Relaxed structures: Hf2N2O

In Hf2N2O, a fraction x of the Hf atoms was replaced by Zr. Every composition used one cell of 20 atoms with 8 of these sites, and the atoms and the lattice relaxed.

Hf2N2O (I4/mmm), relaxed in HSE06:
{"group": "I4/mmm", "cell": {"a": 3.99, "c": 10.875}, "sites": [["Hf", "4e", 0, 0, 0.1787], ["N", "4d", 0, 0.5, 0.25], ["O", "2a", 0, 0, 0]]}

Hf5Zr3N8O4 (Imm2), relaxed in PBEsol (doubtful: it relaxed to a cell whose proportions differ from the given one's by over 8%):
{"group": "Imm2", "cell": {"a": 5.63, "b": 11.259, "c": 10.898}, "sites": [["Hf", "2a", 0, 0, 0.6797], ["Hf", "2b", 0, 0.5, 0.3209], ["Hf", "2b", 0, 0.5, 0.6775], ["Hf", "4d", 0, 0.2503, 0.1794], ["N", "8e", 0.2495, 0.3753, 0.25], ["N", "8e", 0.2498, 0.3751, 0.7482], ["O", "2a", 0, 0, 0.5015], ["O", "2b", 0, 0.5, 0.4992], ["O", "4d", 0, 0.2515, 0.0015], ["Zr", "2a", 0, 0, 0.322], ["Zr", "4d", 0, 0.2502, 0.8224]]}

Hf5Zr3N8O4 (Imm2), relaxed in r2SCAN:
{"group": "Imm2", "cell": {"a": 5.655, "b": 11.31, "c": 10.93}, "sites": [["Hf", "2a", 0, 0, 0.3228], ["Hf", "2a", 0, 0, 0.679], ["Hf", "2b", 0, 0.5, 0.3203], ["Hf", "4d", 0, 0.2496, 0.8207], ["N", "8e", 0.2494, 0.1246, 0.75], ["N", "8e", 0.2498, 0.1249, 0.252], ["O", "2a", 0, 0, 0.5009], ["O", "2b", 0, 0.5, 0.4982], ["O", "4d", 0, 0.2483, 0.9982], ["Zr", "2b", 0, 0.5, 0.6779], ["Zr", "4d", 0, 0.2498, 0.1775]]}

HfZr7N8O4 (Imm2), relaxed in r2SCAN:
{"group": "Imm2", "cell": {"a": 5.671, "b": 11.341, "c": 11.028}, "sites": [["Hf", "2a", 0, 0, 0.8211], ["N", "8e", 0.2494, 0.1245, 0.7513], ["N", "8e", 0.2498, 0.1249, 0.2493], ["O", "2a", 0, 0, 0.9977], ["O", "2b", 0, 0.5, 0.0003], ["O", "4d", 0, 0.2483, 0.5003], ["Zr", "2a", 0, 0, 0.176], ["Zr", "2b", 0, 0.5, 0.1784], ["Zr", "2b", 0, 0.5, 0.8222], ["Zr", "4d", 0, 0.2497, 0.678], ["Zr", "4d", 0, 0.2499, 0.3226]]}
